Relaxed structures: Au2InGa2

In Au2InGa2, one In atom in 6 was replaced by Al or Cd. All runs used one cell of 30 atoms, in which the atoms and the lattice relaxed.

Au2InGa2 (P63/mmc), relaxed in PBE (GPAW):
{"group": "P6_3/mmc", "cell": {"a": 4.292, "c": 13.2}, "sites": [["Au", "4f", "1/3", "2/3", 0.638], ["Ga", "4f", "1/3", "2/3", 0.0641], ["In", "2b", 0, 0, 0.25]]}

Al substituting for In in Au2InGa2 (P63/mmc), 1 in 6, relaxed in r2SCAN (VASP):
{"group": "P-62m", "cell": {"a": 7.255, "c": 13.058}, "sites": [["Al", "1a", 0, 0, 0], ["Au", "6i", 0, 0.3339, 0.3869], ["Au", "6i", 0, 0.6833, 0.1087], ["Ga", "6i", 0, 0.3428, 0.1858], ["Ga", "6i", 0, 0.6679, 0.3094], ["In", "1b", 0, 0, 0.5], ["In", "2c", "1/3", "2/3", 0], ["In", "2d", "1/3", "2/3", 0.5]]}

Al substituting for In in Au2InGa2 (P63/mmc), 1 in 6, relaxed in PBE (GPAW):
{"group": "P-62m", "cell": {"a": 7.38, "c": 13.198}, "sites": [["Al", "1b", 0, 0, 0.5], ["Au", "6i", 0, 0.3349, 0.1128], ["Au", "6i", 0, 0.6844, 0.3914], ["Ga", "6i", 0, 0.3444, 0.3157], ["Ga", "6i", 0, 0.6695, 0.1889], ["In", "1a", 0, 0, 0], ["In", "2c", "1/3", "2/3", 0], ["In", "2d", "1/3", "2/3", 0.5]]}

Cd substituting for In in Au2InGa2 (P63/mmc), 1 in 6, relaxed in r2SCAN (VASP):
{"group": "P-62m", "cell": {"a": 7.3, "c": 13.07}, "sites": [["Au", "6i", 0, 0.3328, 0.1126], ["Au", "6i", 0, 0.6646, 0.3875], ["Cd", "1b", 0, 0, 0.5], ["Ga", "6i", 0, 0.3297, 0.3135], ["Ga", "6i", 0, 0.6654, 0.1872], ["In", "1a", 0, 0, 0], ["In", "2c", "1/3", "2/3", 0], ["In", "2d", "1/3", "2/3", 0.5]]}

Cd substituting for In in Au2InGa2 (P63/mmc), 1 in 6, relaxed in PBE (GPAW):
{"group": "P-62m", "cell": {"a": 7.428, "c": 13.2}, "sites": [["Au", "6i", 0, 0.3352, 0.1121], ["Au", "6i", 0, 0.6672, 0.3876], ["Cd", "1a", 0, 0, 0], ["Ga", "6i", 0, 0.3344, 0.3142], ["Ga", "6i", 0, 0.6701, 0.1848], ["In", "1b", 0, 0, 0.5], ["In", "2c", "1/3", "2/3", 0], ["In", "2d", "1/3", "2/3", 0.5]]}
